Relaxed structures: Ag2Cu

In Ag2Cu, one Ag atom in 24 (site 6 of 6) was replaced by Li, In or Au. All runs used one cell of 36 atoms, in which the atoms and the lattice relaxed.

Ag2Cu (P3m1), relaxed in r2SCAN+rVV10:
{"group": "P3m1", "cell": {"a": 2.809, "c": 20.024}, "sites": [["Ag", "1a", 0, 0, 0.3455], ["Ag", "1b", "1/3", "2/3", 0.2257], ["Ag", "1b", "1/3", "2/3", 0.8931], ["Ag", "1c", "2/3", "1/3", 0.1056], ["Ag", "1c", "2/3", "1/3", 0.4655], ["Ag", "1c", "2/3", "1/3", 0.7726], ["Cu", "1a", 0, 0, 0.6655], ["Cu", "1a", 0, 0, 0.9993], ["Cu", "1b", "1/3", "2/3", 0.5725]]}

Ag2Cu (P3m1), relaxed in HISS:
{"group": "P3m1", "cell": {"a": 2.859, "c": 20.336}, "sites": [["Ag", "1a", 0, 0, 0.345], ["Ag", "1b", "1/3", "2/3", 0.226], ["Ag", "1b", "1/3", "2/3", 0.8932], ["Ag", "1c", "2/3", "1/3", 0.1064], ["Ag", "1c", "2/3", "1/3", 0.4642], ["Ag", "1c", "2/3", "1/3", 0.7733], ["Cu", "1a", 0, 0, 0.666], ["Cu", "1a", 0, 0, 0.9998], ["Cu", "1b", "1/3", "2/3", 0.5716]]}

Li substituting for Ag (site 6 of 6) in Ag2Cu (P3m1), 1 in 24, relaxed in r2SCAN:
{"group": "P3m1", "cell": {"a": 5.636, "c": 20.141}, "sites": [["Ag", "1a", 0, 0, 0.2277], ["Ag", "1a", 0, 0, 0.5347], ["Ag", "1b", "1/3", "2/3", 0.1044], ["Ag", "1b", "1/3", "2/3", 0.7762], ["Ag", "1c", "2/3", "1/3", 0.6544], ["Ag", "3d", 0.0001, 0.5001, 0.5346], ["Ag", "3d", 0.0001, 0.5001, 0.8955], ["Ag", "3d", 0.0004, 0.5002, 0.227], ["Ag", "3d", 0.1667, 0.3335, 0.6553], ["Ag", "3d", 0.3329, 0.1664, 0.7756], ["Ag", "3d", 0.3335, 0.1668, 0.1068], ["Cu", "1b", "1/3", "2/3", 0.4275], ["Cu", "1c", "2/3", "1/3", 0.0002], ["Cu", "1c", "2/3", "1/3", 0.3344], ["Cu", "3d", 0.1591, 0.3181, 0.9993], ["Cu", "3d", 0.1672, 0.3345, 0.3346], ["Cu", "3d", 0.3334, 0.1667, 0.4273], ["Li", "1a", 0, 0, 0.8912]]}

Li substituting for Ag (site 6 of 6) in Ag2Cu (P3m1), 1 in 24, relaxed in PBEsol:
{"group": "P3m1", "cell": {"a": 5.58, "c": 19.942}, "sites": [["Ag", "1a", 0, 0, 0.227], ["Ag", "1a", 0, 0, 0.5357], ["Ag", "1b", "1/3", "2/3", 0.1054], ["Ag", "1b", "1/3", "2/3", 0.7758], ["Ag", "1c", "2/3", "1/3", 0.6547], ["Ag", "3d", 0.0001, 0.5, 0.8945], ["Ag", "3d", 0.0002, 0.5001, 0.5356], ["Ag", "3d", 0.0003, 0.5001, 0.2265], ["Ag", "3d", 0.1667, 0.3334, 0.6557], ["Ag", "3d", 0.333, 0.1665, 0.7753], ["Ag", "3d", 0.3334, 0.1667, 0.1066], ["Cu", "1b", "1/3", "2/3", 0.4282], ["Cu", "1c", "2/3", "1/3", 0.334], ["Cu", "1c", "2/3", "1/3", 0.9998], ["Cu", "3d", 0.1614, 0.3229, 0.9992], ["Cu", "3d", 0.167, 0.334, 0.3342], ["Cu", "3d", 0.3336, 0.1668, 0.4281], ["Li", "1a", 0, 0, 0.8906]]}

Li substituting for Ag (site 6 of 6) in Ag2Cu (P3m1), 1 in 24, relaxed in HSE06:
{"group": "P3m1", "cell": {"a": 5.701, "c": 20.33}, "sites": [["Ag", "1a", 0, 0, 0.2266], ["Ag", "1a", 0, 0, 0.5362], ["Ag", "1b", "1/3", "2/3", 0.106], ["Ag", "1b", "1/3", "2/3", 0.7755], ["Ag", "1c", "2/3", "1/3", 0.6549], ["Ag", "3d", 0, 0.5, 0.8941], ["Ag", "3d", 0.0001, 0.5, 0.2264], ["Ag", "3d", 0.0001, 0.5001, 0.536], ["Ag", "3d", 0.1667, 0.3334, 0.6558], ["Ag", "3d", 0.3328, 0.1664, 0.7751], ["Ag", "3d", 0.3334, 0.1667, 0.1064], ["Cu", "1b", "1/3", "2/3", 0.4286], ["Cu", "1c", "2/3", "1/3", 0.3339], ["Cu", "1c", "2/3", "1/3", 0.9996], ["Cu", "3d", 0.1627, 0.3254, 0.9993], ["Cu", "3d", 0.167, 0.334, 0.334], ["Cu", "3d", 0.3332, 0.1666, 0.4284], ["Li", "1a", 0, 0, 0.8907]]}

Li substituting for Ag (site 6 of 6) in Ag2Cu (P3m1), 1 in 24, relaxed in HISS:
{"group": "P3m1", "cell": {"a": 5.704, "c": 20.337}, "sites": [["Ag", "1a", 0, 0, 0.2265], ["Ag", "1a", 0, 0, 0.5363], ["Ag", "1b", "1/3", "2/3", 0.1065], ["Ag", "1b", "1/3", "2/3", 0.7753], ["Ag", "1c", "2/3", "1/3", 0.6548], ["Ag", "3d", 0, 0.5, 0.8939], ["Ag", "3d", 0.0001, 0.5001, 0.5361], ["Ag", "3d", 0.1667, 0.3334, 0.6558], ["Ag", "3d", 0.3329, 0.1665, 0.7748], ["Ag", "3d", 0.3333, 0.1667, 0.1064], ["Ag", "3d", 0.5, 0, 0.2263], ["Cu", "1b", "1/3", "2/3", 0.4286], ["Cu", "1c", "2/3", "1/3", 0.3339], ["Cu", "1c", "2/3", "1/3", 0.9995], ["Cu", "3d", 0.164, 0.3279, 0.9995], ["Cu", "3d", 0.167, 0.3339, 0.334], ["Cu", "3d", 0.3331, 0.1666, 0.4285], ["Li", "1a", 0, 0, 0.891]]}

In substituting for Ag (site 6 of 6) in Ag2Cu (P3m1), 1 in 24, relaxed in r2SCAN:
{"group": "P3m1", "cell": {"a": 5.66, "c": 20.24}, "sites": [["Ag", "1a", 0, 0, 0.228], ["Ag", "1a", 0, 0, 0.5331], ["Ag", "1b", "1/3", "2/3", 0.1106], ["Ag", "1b", "1/3", "2/3", 0.7718], ["Ag", "1c", "2/3", "1/3", 0.653], ["Ag", "3d", 0.0001, 0.5, 0.5332], ["Ag", "3d", 0.1665, 0.333, 0.6528], ["Ag", "3d", 0.3333, 0.1666, 0.1079], ["Ag", "3d", 0.3341, 0.1671, 0.7723], ["Ag", "3d", 0.5, 0, 0.8939], ["Ag", "3d", 0.5002, 0.0005, 0.2288], ["Cu", "1b", "1/3", "2/3", 0.4268], ["Cu", "1c", "2/3", "1/3", 0.0023], ["Cu", "1c", "2/3", "1/3", 0.335], ["Cu", "3d", 0.1661, 0.3322, 0.3348], ["Cu", "3d", 0.1732, 0.3463, 0.0031], ["Cu", "3d", 0.3332, 0.1666, 0.4269], ["In", "1a", 0, 0, 0.8964]]}

In substituting for Ag (site 6 of 6) in Ag2Cu (P3m1), 1 in 24, relaxed in PBEsol:
{"group": "P3m1", "cell": {"a": 5.602, "c": 20.047}, "sites": [["Ag", "1a", 0, 0, 0.2276], ["Ag", "1a", 0, 0, 0.5342], ["Ag", "1b", "1/3", "2/3", 0.1102], ["Ag", "1b", "1/3", "2/3", 0.7721], ["Ag", "1c", "2/3", "1/3", 0.6531], ["Ag", "3d", 0.0001, 0.5, 0.5342], ["Ag", "3d", 0.1666, 0.3332, 0.6533], ["Ag", "3d", 0.3333, 0.1667, 0.1081], ["Ag", "3d", 0.3343, 0.1672, 0.7721], ["Ag", "3d", 0.5, 0, 0.8935], ["Ag", "3d", 0.5002, 0.0005, 0.2281], ["Cu", "1b", "1/3", "2/3", 0.4276], ["Cu", "1c", "2/3", "1/3", 0.0019], ["Cu", "1c", "2/3", "1/3", 0.3346], ["Cu", "3d", 0.1663, 0.3326, 0.3344], ["Cu", "3d", 0.1717, 0.3435, 0.0028], ["Cu", "3d", 0.3329, 0.1665, 0.4277], ["In", "1a", 0, 0, 0.8948]]}

In substituting for Ag (site 6 of 6) in Ag2Cu (P3m1), 1 in 24, relaxed in HSE06:
{"group": "P3m1", "cell": {"a": 5.717, "c": 20.463}, "sites": [["Ag", "1a", 0, 0, 0.2276], ["Ag", "1a", 0, 0, 0.5344], ["Ag", "1b", "1/3", "2/3", 0.1095], ["Ag", "1b", "1/3", "2/3", 0.7715], ["Ag", "1c", "2/3", "1/3", 0.6536], ["Ag", "3d", 0, 0.5, 0.5345], ["Ag", "3d", 0, 0.5, 0.8934], ["Ag", "3d", 0.1665, 0.333, 0.6534], ["Ag", "3d", 0.3331, 0.1666, 0.1082], ["Ag", "3d", 0.3343, 0.1671, 0.772], ["Ag", "3d", 0.5001, 0.0002, 0.2279], ["Cu", "1b", "1/3", "2/3", 0.4279], ["Cu", "1c", "2/3", "1/3", 0.0024], ["Cu", "1c", "2/3", "1/3", 0.3344], ["Cu", "3d", 0.1665, 0.333, 0.3342], ["Cu", "3d", 0.1706, 0.3411, 0.0026], ["Cu", "3d", 0.3331, 0.1665, 0.428], ["In", "1a", 0, 0, 0.8944]]}

In substituting for Ag (site 6 of 6) in Ag2Cu (P3m1), 1 in 24, relaxed in HISS:
{"group": "P3m1", "cell": {"a": 5.716, "c": 20.472}, "sites": [["Ag", "1a", 0, 0, 0.2275], ["Ag", "1a", 0, 0, 0.5346], ["Ag", "1b", "1/3", "2/3", 0.1091], ["Ag", "1b", "1/3", "2/3", 0.7714], ["Ag", "1c", "2/3", "1/3", 0.6539], ["Ag", "3d", 0.0001, 0.5, 0.8932], ["Ag", "3d", 0.1664, 0.3329, 0.6535], ["Ag", "3d", 0.3331, 0.1665, 0.1083], ["Ag", "3d", 0.3342, 0.1671, 0.7721], ["Ag", "3d", 0.5, 0, 0.5347], ["Ag", "3d", 0.5001, 0.0002, 0.2278], ["Cu", "1b", "1/3", "2/3", 0.4281], ["Cu", "1c", "2/3", "1/3", 0.0024], ["Cu", "1c", "2/3", "1/3", 0.3343], ["Cu", "3d", 0.1666, 0.3331, 0.3342], ["Cu", "3d", 0.1697, 0.3394, 0.0023], ["Cu", "3d", 0.3332, 0.1666, 0.4281], ["In", "1a", 0, 0, 0.8942]]}

Au substituting for Ag (site 6 of 6) in Ag2Cu (P3m1), 1 in 24, relaxed in r2SCAN:
{"group": "P3m1", "cell": {"a": 5.655, "c": 20.137}, "sites": [["Ag", "1a", 0, 0, 0.2276], ["Ag", "1a", 0, 0, 0.534], ["Ag", "1b", "1/3", "2/3", 0.1068], ["Ag", "1b", "1/3", "2/3", 0.7733], ["Ag", "1c", "2/3", "1/3", 0.6549], ["Ag", "3d", 0.1665, 0.333, 0.6542], ["Ag", "3d", 0.3328, 0.1664, 0.7745], ["Ag", "3d", 0.3331, 0.1666, 0.1068], ["Ag", "3d", 0.5, 0, 0.2276], ["Ag", "3d", 0.5001, 0.0001, 0.5342], ["Ag", "3d", 0.5001, 0.0001, 0.8942], ["Au", "1a", 0, 0, 0.8971], ["Cu", "1b", "1/3", "2/3", 0.4272], ["Cu", "1c", "2/3", "1/3", 0.0012], ["Cu", "1c", "2/3", "1/3", 0.3345], ["Cu", "3d", 0.1666, 0.3332, 0.3346], ["Cu", "3d", 0.1682, 0.3365, 0.0008], ["Cu", "3d", 0.3336, 0.1668, 0.4272]]}

Au substituting for Ag (site 6 of 6) in Ag2Cu (P3m1), 1 in 24, relaxed in PBEsol:
{"group": "P3m1", "cell": {"a": 5.602, "c": 19.932}, "sites": [["Ag", "1a", 0, 0, 0.2271], ["Ag", "1a", 0, 0, 0.535], ["Ag", "1b", "1/3", "2/3", 0.1066], ["Ag", "1b", "1/3", "2/3", 0.7734], ["Ag", "1c", "2/3", "1/3", 0.6552], ["Ag", "3d", 0, 0.5, 0.227], ["Ag", "3d", 0.1666, 0.3331, 0.6546], ["Ag", "3d", 0.333, 0.1665, 0.7743], ["Ag", "3d", 0.3332, 0.1666, 0.1069], ["Ag", "3d", 0.5, 0.0001, 0.8937], ["Ag", "3d", 0.5001, 0.0001, 0.5351], ["Au", "1a", 0, 0, 0.8957], ["Cu", "1b", "1/3", "2/3", 0.428], ["Cu", "1c", "2/3", "1/3", 0.0008], ["Cu", "1c", "2/3", "1/3", 0.3342], ["Cu", "3d", 0.1667, 0.3334, 0.3342], ["Cu", "3d", 0.1673, 0.3346, 0.0004], ["Cu", "3d", 0.3334, 0.1667, 0.4279]]}

Au substituting for Ag (site 6 of 6) in Ag2Cu (P3m1), 1 in 24, relaxed in r2SCAN+rVV10:
{"group": "P3m1", "cell": {"a": 5.622, "c": 20.013}, "sites": [["Ag", "1a", 0, 0, 0.2274], ["Ag", "1a", 0, 0, 0.5344], ["Ag", "1b", "1/3", "2/3", 0.1068], ["Ag", "1b", "1/3", "2/3", 0.7734], ["Ag", "1c", "2/3", "1/3", 0.655], ["Ag", "3d", 0.1665, 0.3331, 0.6543], ["Ag", "3d", 0.3329, 0.1664, 0.7744], ["Ag", "3d", 0.3331, 0.1666, 0.1069], ["Ag", "3d", 0.5, 0, 0.2273], ["Ag", "3d", 0.5, 0.0001, 0.894], ["Ag", "3d", 0.5001, 0.0001, 0.5346], ["Au", "1a", 0, 0, 0.8965], ["Cu", "1b", "1/3", "2/3", 0.4275], ["Cu", "1c", "2/3", "1/3", 0.001], ["Cu", "1c", "2/3", "1/3", 0.3344], ["Cu", "3d", 0.1667, 0.3333, 0.3345], ["Cu", "3d", 0.1679, 0.3359, 0.0006], ["Cu", "3d", 0.3335, 0.1667, 0.4274]]}

Au substituting for Ag (site 6 of 6) in Ag2Cu (P3m1), 1 in 24, relaxed in HSE06:
{"group": "P3m1", "cell": {"a": 5.718, "c": 20.319}, "sites": [["Ag", "1a", 0, 0, 0.227], ["Ag", "1a", 0, 0, 0.5355], ["Ag", "1b", "1/3", "2/3", 0.1056], ["Ag", "1b", "1/3", "2/3", 0.7733], ["Ag", "1c", "2/3", "1/3", 0.6558], ["Ag", "3d", 0.0002, 0.5001, 0.2266], ["Ag", "3d", 0.1665, 0.3331, 0.655], ["Ag", "3d", 0.3328, 0.1664, 0.7744], ["Ag", "3d", 0.3331, 0.1666, 0.1069], ["Ag", "3d", 0.5, 0, 0.8935], ["Ag", "3d", 0.5001, 0.0001, 0.5358], ["Au", "1a", 0, 0, 0.895], ["Cu", "1b", "1/3", "2/3", 0.4284], ["Cu", "1c", "2/3", "1/3", 0.0008], ["Cu", "1c", "2/3", "1/3", 0.3339], ["Cu", "3d", 0.1653, 0.3306, 0.9999], ["Cu", "3d", 0.1668, 0.3336, 0.334], ["Cu", "3d", 0.3337, 0.1669, 0.4283]]}

Au substituting for Ag (site 6 of 6) in Ag2Cu (P3m1), 1 in 24, relaxed in HISS:
{"group": "P3m1", "cell": {"a": 5.72, "c": 20.322}, "sites": [["Ag", "1a", 0, 0, 0.2269], ["Ag", "1a", 0, 0, 0.5356], ["Ag", "1b", "1/3", "2/3", 0.1054], ["Ag", "1b", "1/3", "2/3", 0.7733], ["Ag", "1c", "2/3", "1/3", 0.6559], ["Ag", "3d", 0.0003, 0.5001, 0.2265], ["Ag", "3d", 0.1665, 0.3331, 0.655], ["Ag", "3d", 0.3328, 0.1664, 0.7744], ["Ag", "3d", 0.3331, 0.1666, 0.107], ["Ag", "3d", 0.5, 0, 0.8934], ["Ag", "3d", 0.5001, 0.0001, 0.536], ["Au", "1a", 0, 0, 0.8947], ["Cu", "1b", "1/3", "2/3", 0.4286], ["Cu", "1c", "2/3", "1/3", 0.0008], ["Cu", "1c", "2/3", "1/3", 0.3338], ["Cu", "3d", 0.1648, 0.3295, 0.9997], ["Cu", "3d", 0.1668, 0.3337, 0.334], ["Cu", "3d", 0.3338, 0.1669, 0.4284]]}
